Relaxed structures: InGaSbAs

Films of InGaSbAs with (11-20) faces were cut to different thicknesses. Each has the bulk's composition, and bare surfaces. Indices refer to the conventional cell of the ordered crystal (R3m). The in-plane lattice was held at the bulk's, and all atoms relaxed.

The (11-20) surface of InGaSbAs (R3m), 4.3 Å film, relaxed in PBEsol (Quantum ESPRESSO):
8
Lattice="7.4643 -0.0007 0 -2.4923 7.0436 0 0 0 15.1582" pbc="T T F"
As 4.017 2.565 6.244
Sb -1.155 5.975 6.178
In 3.605 0.192 7.283
Ga 5.967 3.593 7.267
Ga 7.213 0.071 7.891
In 2.358 3.714 7.876
As 2.77 6.086 8.914
Sb 0.091 2.454 8.98

The (11-20) surface of InGaSbAs (R3m), 6.5 Å film, relaxed in PBEsol (Quantum ESPRESSO):
12
Lattice="7.4643 -0.0007 0 -2.4923 7.0436 0 0 0 17.3165" pbc="T T F"
Sb -1.393 6.148 6.23
As 3.81 2.704 6.26
In 3.62 0.167 6.903
Ga 5.949 3.614 6.932
Sb 0.122 2.458 8.658
In 2.818 3.403 8.658
As 2.756 6.074 8.658
Ga -2.327 6.818 8.658
In 3.62 0.167 10.414
Ga 5.949 3.614 10.384
As 3.81 2.704 11.056
Sb -1.393 6.148 11.086

The (11-20) surface of InGaSbAs (R3m), 8.6 Å film, relaxed in PBEsol (Quantum ESPRESSO):
16
Lattice="7.4643 -0.0007 0 -2.4923 7.0436 0 0 0 19.4747" pbc="T T F"
As 3.816 2.696 6.236
Sb -1.38 6.138 6.184
In 3.553 0.209 7.047
Ga 5.899 3.649 7.024
In 2.709 3.474 8.517
Ga -2.434 6.9 8.507
Sb 0.048 2.511 8.746
As 2.7 6.116 8.739
As 3.946 2.594 10.736
Sb -1.198 6.033 10.729
Ga -1.188 3.378 10.968
In 1.462 6.996 10.957
In 2.307 3.731 12.428
Ga 7.145 0.128 12.451
As 2.569 6.218 13.239
Sb -0.134 2.616 13.291
